Relaxed structures: YPt2B

In YPt2B, one Pt atom in 18 was replaced by Al or Ni. All runs used one cell of 36 atoms, in which the atoms and the lattice relaxed.

YPt2B (P3212), relaxed in r2SCAN (our DFT code):
{"group": "P3_212", "cell": {"a": 5.328, "c": 7.946}, "sites": [["B", "3a", 0.0004, 0.5002, 0], ["Pt", "3b", 0.1523, 0.3047, "5/6"], ["Pt", "3b", 0.3045, 0.1523, 0.5], ["Y", "3b", 0.5, 0.0001, "5/6"]]}

YPt2B (P3212), relaxed in PBEsol (our DFT code):
{"group": "P3_212", "cell": {"a": 5.299, "c": 7.86}, "sites": [["B", "3b", 0.3336, 0.1668, 0.5], ["Pt", "3a", 0.0315, 0.5157, 0], ["Pt", "3a", 0.1824, 0.3649, "1/3"], ["Y", "3a", 0.3333, 0.1667, 0]]}

YPt2B (P3212), relaxed in SOGGA11 (VASP):
{"group": "P3_212", "cell": {"a": 5.362, "c": 7.931}, "sites": [["B", "3b", 0.0004, 0.5002, 0.5], ["Pt", "3a", 0.1502, 0.3005, "1/3"], ["Pt", "3a", 0.3003, 0.1501, 0], ["Y", "3a", 0.5, 0.0001, "1/3"]]}

YPt2B (P3212), relaxed in r2SCAN+rVV10 (our DFT code):
{"group": "P3_212", "cell": {"a": 5.312, "c": 7.911}, "sites": [["B", "3b", 0.0004, 0.5002, 0.5], ["Pt", "3a", 0.1518, 0.3036, "1/3"], ["Pt", "3a", 0.3034, 0.1517, 0], ["Y", "3a", 0.5, 0.0001, "1/3"]]}

YPt2B (P3212), relaxed in HSE06 (our DFT code):
{"group": "P3_212", "cell": {"a": 5.3, "c": 7.973}, "sites": [["B", "3a", 0.5002, 0.0004, "1/3"], ["Pt", "3b", 0.1532, 0.3064, "5/6"], ["Pt", "3b", 0.3062, 0.1531, 0.5], ["Y", "3b", 0.5, 0, "5/6"]]}

Al substituting for Pt in YPt2B (P3212), 1 in 18, relaxed in r2SCAN (our DFT code):
36
Lattice="7.9979 4.6132 0.044 0 -9.2265 0 2.6231 4.6132 -7.9632" pbc="T T T"
Pt 5.172 -1.527 -7.886
Y 7.825 -0.073 -7.914
Pt 7.963 6.01 -7.908
B 3.97 2.326 -6.665
B 6.603 -2.337 -6.578
B 9.268 2.335 -6.518
Pt 6.484 -0.709 -5.271
Pt 9.466 0.721 -5.285
Pt 4.048 0.758 -5.294
Y 6.643 2.307 -5.274
Pt 3.901 3.926 -5.339
Pt 9.227 3.974 -5.25
Pt 6.771 5.291 -5.267
Y 9.31 6.947 -5.26
Y 3.974 -2.275 -5.23
B 7.969 0.022 -4.006
B 5.311 4.596 -3.96
B 2.652 0.022 -3.913
Pt 1.394 -5.253 -2.669
Pt 3.85 -3.936 -2.652
Y 1.311 -2.28 -2.659
Y 6.647 -2.275 -2.689
Pt 4.137 -0.709 -2.648
Pt 1.155 0.721 -2.635
Pt 6.573 0.758 -2.626
Y 3.979 2.307 -2.645
Pt 6.72 3.926 -2.58
B 1.354 -6.891 -1.401
B 4.018 -2.337 -1.341
B 6.651 2.326 -1.254
Al 0 -7.974 0
Y 0 -4.594 0
Pt 2.658 -3.216 -0.011
Pt 5.449 -1.527 -0.033
Pt 0 -1.288 0
Y 2.796 -0.073 -0.005

Al substituting for Pt in YPt2B (P3212), 1 in 18, relaxed in PBEsol (our DFT code):
36
Lattice="7.9662 4.5903 0.0405 0 -9.1805 0 2.6157 4.5903 -7.8589" pbc="T T T"
Pt 5.182 -1.475 -7.793
Y 7.815 -0.065 -7.812
Pt 7.931 5.96 -7.81
B 3.96 2.313 -6.574
B 6.585 -2.319 -6.499
B 9.228 2.319 -6.449
Pt 3.871 3.916 -5.268
Y 3.957 -2.264 -5.165
Pt 6.447 -0.695 -5.204
Pt 4.051 0.74 -5.224
Pt 9.435 0.706 -5.221
Y 6.618 2.296 -5.211
Pt 9.172 3.953 -5.186
Pt 6.754 5.261 -5.202
Y 9.276 6.908 -5.197
B 2.641 0.014 -3.869
B 7.941 0.014 -3.95
B 5.291 4.575 -3.909
Y 6.625 -2.264 -2.653
Pt 1.41 -5.227 -2.633
Pt 3.828 -3.919 -2.617
Y 1.306 -2.272 -2.622
Pt 4.135 -0.695 -2.615
Pt 1.147 0.706 -2.598
Pt 6.531 0.74 -2.594
Y 3.964 2.296 -2.607
Pt 6.711 3.916 -2.551
B 1.354 -6.861 -1.369
B 3.997 -2.319 -1.319
B 6.622 2.313 -1.244
Al 0 -7.942 0
Y 0 -4.576 0
Pt 2.651 -3.221 -0.008
Pt 5.4 -1.475 -0.026
Pt 0 -1.291 0
Y 2.767 -0.065 -0.006

Al substituting for Pt in YPt2B (P3212), 1 in 18, relaxed in SOGGA11 (VASP):
36
Lattice="8.0587 4.649 0.0465 0 -9.298 0 2.6404 4.649 -7.9331" pbc="T T T"
Y 7.872 -0.078 -7.871
Pt 8.01 6.026 -7.871
Pt 5.198 -1.521 -7.849
B 4.01 2.35 -6.652
B 6.638 -2.359 -6.545
B 9.335 2.351 -6.486
Pt 9.565 0.719 -5.262
Pt 4.088 0.76 -5.277
Y 6.689 2.323 -5.255
Pt 3.916 3.962 -5.321
Y 4.007 -2.288 -5.193
Pt 6.502 -0.7 -5.248
Pt 9.288 4.021 -5.23
Pt 6.839 5.31 -5.247
Y 9.382 7.002 -5.239
B 8.027 0.027 -3.999
B 2.672 0.027 -3.887
B 5.35 4.626 -3.943
Pt 1.411 -5.277 -2.656
Y 6.692 -2.288 -2.694
Pt 3.86 -3.988 -2.639
Y 1.317 -2.297 -2.647
Pt 4.197 -0.7 -2.639
Pt 1.134 0.719 -2.624
Pt 6.612 0.76 -2.61
Y 4.01 2.323 -2.632
Pt 6.783 3.962 -2.565
B 1.364 -6.947 -1.4
B 4.061 -2.359 -1.342
B 6.689 2.35 -1.234
Al 0 -8.056 0
Y 0 -4.617 0
Pt 2.689 -3.272 -0.016
Pt 5.501 -1.521 -0.037
Pt 0 -1.269 0
Y 2.827 -0.078 -0.015

Al substituting for Pt in YPt2B (P3212), 1 in 18, relaxed in r2SCAN+rVV10 (our DFT code):
36
Lattice="7.9795 4.6002 0.0443 0 -9.2004 0 2.6166 4.6002 -7.9235" pbc="T T T"
Y 7.813 -0.069 -7.874
Pt 7.943 5.984 -7.87
Pt 5.168 -1.508 -7.849
B 3.961 2.319 -6.631
B 6.59 -2.328 -6.547
B 9.246 2.327 -6.492
Pt 9.448 0.716 -5.259
Pt 4.044 0.752 -5.266
Y 6.627 2.301 -5.25
Pt 3.887 3.918 -5.311
Y 3.965 -2.269 -5.205
Pt 6.464 -0.703 -5.245
Pt 9.2 3.962 -5.224
Pt 6.758 5.274 -5.241
Y 9.289 6.926 -5.234
B 7.952 0.02 -3.986
B 2.644 0.02 -3.893
B 5.298 4.583 -3.94
Pt 1.396 -5.238 -2.655
Y 6.631 -2.269 -2.675
Pt 3.838 -3.926 -2.638
Y 1.307 -2.274 -2.645
Pt 4.132 -0.703 -2.634
Pt 1.148 0.716 -2.62
Pt 6.552 0.752 -2.613
Y 3.969 2.301 -2.629
Pt 6.709 3.918 -2.568
B 1.35 -6.874 -1.388
B 4.006 -2.328 -1.332
B 6.635 2.319 -1.248
Al 0 -7.955 0
Y 0 -4.583 0
Pt 2.653 -3.216 -0.009
Pt 5.428 -1.508 -0.03
Pt 0 -1.286 0
Y 2.783 -0.069 -0.005

Ni substituting for Pt in YPt2B (P3212), 1 in 18, relaxed in r2SCAN (our DFT code):
36
Lattice="7.9815 4.5965 0.0341 0 -9.1931 0 2.627 4.5965 -7.9024" pbc="T T T"
Pt 5.255 -1.422 -7.869
Y 7.957 0.01 -7.87
Pt 7.944 5.987 -7.876
B 6.624 -2.294 -6.558
B 3.959 2.315 -6.598
B 9.365 2.279 -6.635
Y 3.97 -2.295 -5.267
Pt 4.071 0.718 -5.259
Pt 9.434 0.701 -5.283
Y 6.638 2.298 -5.259
Pt 3.863 3.907 -5.269
Pt 9.198 3.869 -5.257
Pt 6.513 -0.693 -5.236
Pt 6.761 5.287 -5.245
Y 9.295 6.89 -5.228
B 2.622 0.007 -3.931
B 7.987 0.007 -3.937
B 5.304 4.587 -3.934
Pt 1.41 -5.324 -2.611
Pt 3.847 -3.906 -2.623
Y 1.313 -2.303 -2.641
Y 6.638 -2.295 -2.602
Pt 4.095 -0.693 -2.632
Pt 1.174 0.701 -2.586
Pt 6.537 0.718 -2.61
Y 3.971 2.298 -2.609
Pt 6.745 3.907 -2.599
B 3.984 -2.294 -1.311
B 6.65 2.315 -1.27
B 1.243 -6.914 -1.233
Ni 0 -7.817 0
Y 0 -4.601 0
Pt 2.664 -3.206 0.008
Pt 5.354 -1.422 0.001
Pt 0 -1.331 0
Y 2.652 0.01 0.002

Ni substituting for Pt in YPt2B (P3212), 1 in 18, relaxed in PBEsol (our DFT code):
36
Lattice="7.9423 4.5722 0.0301 0 -9.1443 0 2.6176 4.5722 -7.817" pbc="T T T"
Pt 5.241 -1.398 -7.789
Y 7.924 0.012 -7.788
Pt 7.908 5.943 -7.794
B 9.32 2.269 -6.569
B 6.594 -2.282 -6.488
B 3.94 2.3 -6.529
Y 3.952 -2.285 -5.213
Pt 6.47 -0.682 -5.182
Pt 4.062 0.706 -5.204
Pt 9.399 0.693 -5.229
Y 6.605 2.286 -5.205
Pt 3.834 3.889 -5.212
Pt 9.144 3.853 -5.202
Pt 6.74 5.252 -5.19
Y 9.25 6.854 -5.175
B 2.611 0.008 -3.888
B 7.949 0.008 -3.899
B 5.28 4.563 -3.893
Pt 1.416 -5.291 -2.585
Pt 3.819 -3.893 -2.597
Y 1.309 -2.291 -2.612
Y 6.608 -2.285 -2.574
Pt 4.089 -0.682 -2.605
Pt 1.16 0.693 -2.558
Pt 6.497 0.706 -2.583
Y 3.954 2.286 -2.582
Pt 6.726 3.889 -2.575
B 3.966 -2.282 -1.299
B 6.62 2.3 -1.258
B 1.24 -6.875 -1.218
Ni 0 -7.789 0
Y 0 -4.578 0
Pt 2.652 -3.201 0.007
Pt 5.319 -1.398 0.003
Pt 0 -1.31 0
Y 2.635 0.012 0.001

Ni substituting for Pt in YPt2B (P3212), 1 in 18, relaxed in SOGGA11 (VASP):
36
Lattice="8.0362 4.631 0.0301 0 -9.262 0 2.6489 4.631 -7.8988" pbc="T T T"
Pt 5.289 -1.415 -7.865
Y 8.004 0 -7.865
Pt 7.999 6.01 -7.876
B 6.668 -2.315 -6.558
B 3.995 2.33 -6.592
B 9.409 2.299 -6.613
Y 4.002 -2.308 -5.252
Pt 4.121 0.713 -5.255
Pt 9.516 0.701 -5.274
Y 6.685 2.316 -5.256
Pt 3.877 3.948 -5.272
Pt 9.244 3.917 -5.253
Pt 6.542 -0.689 -5.238
Pt 6.825 5.316 -5.245
Y 9.362 6.946 -5.234
B 2.646 0.008 -3.93
B 8.039 0.008 -3.939
B 5.343 4.623 -3.934
Pt 1.441 -5.345 -2.616
Pt 3.86 -3.946 -2.624
Y 1.323 -2.316 -2.635
Y 6.683 -2.308 -2.617
Pt 4.143 -0.689 -2.631
Pt 1.169 0.701 -2.595
Pt 6.564 0.713 -2.613
Y 4 2.316 -2.612
Pt 6.808 3.948 -2.597
B 1.276 -6.963 -1.255
B 4.017 -2.315 -1.311
B 6.69 2.33 -1.276
Ni 0 -7.894 0
Y 0 -4.626 0
Pt 2.686 -3.252 0.008
Pt 5.396 -1.415 -0.004
Pt 0 -1.344 0
Y 2.681 0 -0.003

Ni substituting for Pt in YPt2B (P3212), 1 in 18, relaxed in r2SCAN+rVV10 (our DFT code):
36
Lattice="7.9597 4.5833 0.0342 0 -9.1665 0 2.6196 4.5833 -7.8672" pbc="T T T"
Pt 5.243 -1.411 -7.836
Y 7.936 0.011 -7.836
Pt 7.922 5.964 -7.841
B 3.947 2.307 -6.57
B 9.341 2.273 -6.608
B 6.606 -2.287 -6.528
Pt 9.412 0.698 -5.259
Y 3.959 -2.289 -5.243
Pt 6.49 -0.688 -5.213
Pt 4.064 0.713 -5.236
Y 6.619 2.291 -5.236
Pt 3.848 3.896 -5.245
Pt 9.168 3.859 -5.233
Pt 6.747 5.268 -5.222
Y 9.269 6.87 -5.204
B 2.615 0.007 -3.913
B 7.965 0.007 -3.92
B 5.29 4.574 -3.917
Pt 1.411 -5.307 -2.6
Pt 3.832 -3.898 -2.611
Y 1.31 -2.297 -2.629
Y 6.62 -2.289 -2.59
Pt 4.089 -0.688 -2.62
Pt 1.167 0.698 -2.574
Pt 6.515 0.713 -2.597
Y 3.96 2.291 -2.597
Pt 6.732 3.896 -2.588
B 3.973 -2.287 -1.305
B 6.633 2.307 -1.263
B 1.238 -6.894 -1.225
Ni 0 -7.801 0
Y 0 -4.587 0
Pt 2.657 -3.202 0.008
Pt 5.336 -1.411 0.003
Pt 0 -1.32 0
Y 2.644 0.011 0.003

Ni substituting for Pt in YPt2B (P3212), 1 in 18, relaxed in HSE06 (our DFT code):
36
Lattice="7.9373 4.5715 0.0281 0 -9.1431 0 2.6185 4.5715 -7.9408" pbc="T T T"
Pt 5.228 -1.422 -7.909
Y 7.925 0.009 -7.914
B 9.312 2.268 -6.666
B 6.592 -2.282 -6.6
B 3.947 2.3 -6.627
Y 3.957 -2.282 -5.292
Pt 6.488 -0.696 -5.266
Pt 4.052 0.715 -5.28
Pt 9.381 0.703 -5.309
Y 6.607 2.288 -5.29
Pt 9.156 3.846 -5.284
Pt 3.847 3.874 -5.29
Pt 6.719 5.262 -5.275
Y 9.248 6.855 -5.26
B 2.613 0.009 -3.953
B 7.943 0.009 -3.96
B 5.278 4.56 -3.956
Y 1.308 -2.288 -2.653
Pt 1.4 -5.297 -2.629
Pt 3.837 -3.881 -2.638
Y 6.599 -2.282 -2.621
Pt 4.068 -0.696 -2.647
Pt 1.175 0.703 -2.604
Pt 6.504 0.715 -2.632
Y 3.948 2.288 -2.623
Pt 6.709 3.874 -2.623
B 3.963 -2.282 -1.313
B 6.609 2.3 -1.285
B 1.244 -6.875 -1.246
Ni 0 -7.745 0
Y 0 -4.576 0
Pt 2.652 -3.177 0.009
Pt 5.328 -1.422 -0.004
Pt 0 -1.349 0
Y 2.631 0.009 0.002
Pt 5.286 1.394 0.019
